Relaxed structures: CoNiSi2

Films of CoNiSi2 with (010) faces were cut to different thicknesses. Each has the bulk's composition, and bare surfaces. Indices refer to the conventional cell of the ordered crystal (Pmc21). The in-plane lattice was held at the bulk's, and all atoms relaxed.

The (010) surface of CoNiSi2 (Pmc21), 5.8 Å film, relaxed in PBEsol (VASP):
8
Lattice="5.1903 0 0 0 3.1074 0 0 0 18.0914" pbc="T T F"
Co 2.714 0 6.657
Si 4.18 1.554 7.187
Si 0.946 0 7.931
Ni 2.54 1.554 8.771
Ni 5.135 1.554 9.32
Si 3.541 0 10.16
Si 1.585 1.554 10.904
Co 0.119 0 11.434

The (010) surface of CoNiSi2 (Pmc21), 17.3 Å film, relaxed in PBEsol (VASP):
24
Lattice="5.1903 0 0 0 3.1074 0 0 0 29.5935" pbc="T T F"
Co 2.737 0 6.653
Si 4.21 1.554 7.185
Si 0.974 0 7.954
Ni 2.56 1.554 8.747
Ni 5.16 1.554 9.358
Si 3.534 0 10.123
Si 1.616 1.554 10.94
Co 0.024 0 11.594
Co 2.617 0 12.251
Si 4.215 1.554 12.907
Si 0.937 0 13.736
Ni 2.558 1.554 14.467
Ni 5.153 1.554 15.127
Si 3.532 0 15.857
Si 1.62 1.554 16.686
Co 0.022 0 17.342
Co 2.619 0 17.999
Si 4.211 1.554 18.654
Si 0.939 0 19.471
Ni 2.564 1.554 20.235
Ni 5.155 1.554 20.846
Si 3.569 0 21.639
Si 1.615 1.554 22.409
Co 0.142 0 22.941
